Computed properties of PtNiAlAs (Pmn21)

The starting structure is that of NiGe (Pnma), with half of the Ni replaced by Pt and Ge replaced by equal parts of Al and As in one ordered arrangement.

The geometry is from PBE (VASP, 450 eV cutoff) under symmetry constraints. Values from the machine-learned potential PET-OMat-S follow a separate relaxation.

Computing times, on virtual CPUs of a shared server
Method | k-points | One run
PBE (VASP) | 10×7×6 | 3.2 min on 1 CPU
PET-OMat-S | n/a | under 1 s on 1 CPU
One run is the wall time to compute the 8-atom cell from scratch, at fixed geometry with those k-points, plus any analysis of its bands, orbitals and charges, which differs between methods.

The density of states is a broadened average over interpolated bands, and can be 20% or more from the value at the Fermi level itself. The properties listed below are for a state with no moment on Ni.

data_PtNiAlAs
_symmetry_space_group_name_H-M 'Pmn21'
_symmetry_Int_Tables_number 31
_cell_length_a 3.703
_cell_length_b 5.554
_cell_length_c 5.914
_cell_angle_alpha 90
_cell_angle_beta 90
_cell_angle_gamma 90
loop_
_atom_site_label
_atom_site_fract_x
_atom_site_fract_y
_atom_site_fract_z
Al1 0 0.9293 0.4078
Ni1 0 0.2667 0.6927
As1 0 0.4235 0.0782
Pt1 0 0.7758 0.8213

At 0 K, PET-OMat-S finds no imaginary vibration in a supercell of 64 atoms.

Formation energy (eV/atom): PBE gives −0.501, PET-OMat-S gives −0.480
Volume per atom (Å³): PBE gives 15.20, PET-OMat-S gives 15.16
Bulk modulus (GPa): PET-OMat-S gives 131
Density of states at E_F (states/eV per atom): PBE gives 0.32

It has no band gap in PBE, and the states at the Fermi level are mainly Ni d and Pt d.